Crystal record: NbPbSi2Ge4 (P-4m2)

NbPbSi2Ge4 was built from SnSiGe2 (P-4m2; itself made from SiGe by substitution) by replacing Sn by Pb, then making a 1 + 1 superlattice of Pb and Nb (001) planes.

Method
Structure relaxed by PBEsol in the program Quantum ESPRESSO. Relaxed separately: the machine-learned potential PET-MAD-S 1.6 and PBE (VASP).

Computing times, on virtual CPUs of a shared server
Method | k-points | One run
PBEsol (Quantum ESPRESSO) | 9×9×3 | 1.9 min on 4 CPUs
PBE (VASP) | 9×9×3 | not given
r2SCAN+rVV10 (VASP) | 9×9×3 | not given
PET-MAD-S 1.6 | n/a | under 1 s on 1 CPU
One run is the wall time to compute the 8-atom cell from scratch, at fixed geometry with those k-points, plus any analysis of its bands, orbitals and charges, which differs between methods.

The density of states is a broadened average over interpolated bands, and can be 20% or more from the value at the Fermi level itself. The orbitals' densities at the program's own Fermi level add up to more than the PBEsol density of states. Two such values in three are over 10% too low, and some by half.

Properties
Formation energy (eV/atom): PBEsol gives 0.448, PET-MAD-S 1.6 gives 0.378, PBE gives 0.430
Volume per atom (Å³): PBEsol gives 24.34, PET-MAD-S 1.6 gives 24.91, PBE gives 25.65
Bulk modulus (GPa): PET-MAD-S 1.6 gives 66
Density of states within 0.4 eV of E_F (states/eV per atom): PBEsol gives 0.59, PBE gives 0.60

It has no band gap in PBEsol.

Stability
At 0 K, PET-MAD-S 1.6 finds no imaginary vibration in a supercell of 32 atoms. In PBEsol it is unstable against its elements.

Structure
The crystal is tetragonal (P-4m2). Its primitive cell in extended XYZ format, in Å:
8
Lattice="3.9462 0 0 0 3.9462 0 0 0 12.5034" pbc="T T T"
Si 1.973 1.973 3.046
Si 1.973 1.973 9.457
Ge 0 1.973 1.628
Ge 0 1.973 8.09
Ge 1.973 0 4.413
Ge 1.973 0 10.875
Nb 0 0 0
Pb 0 0 6.252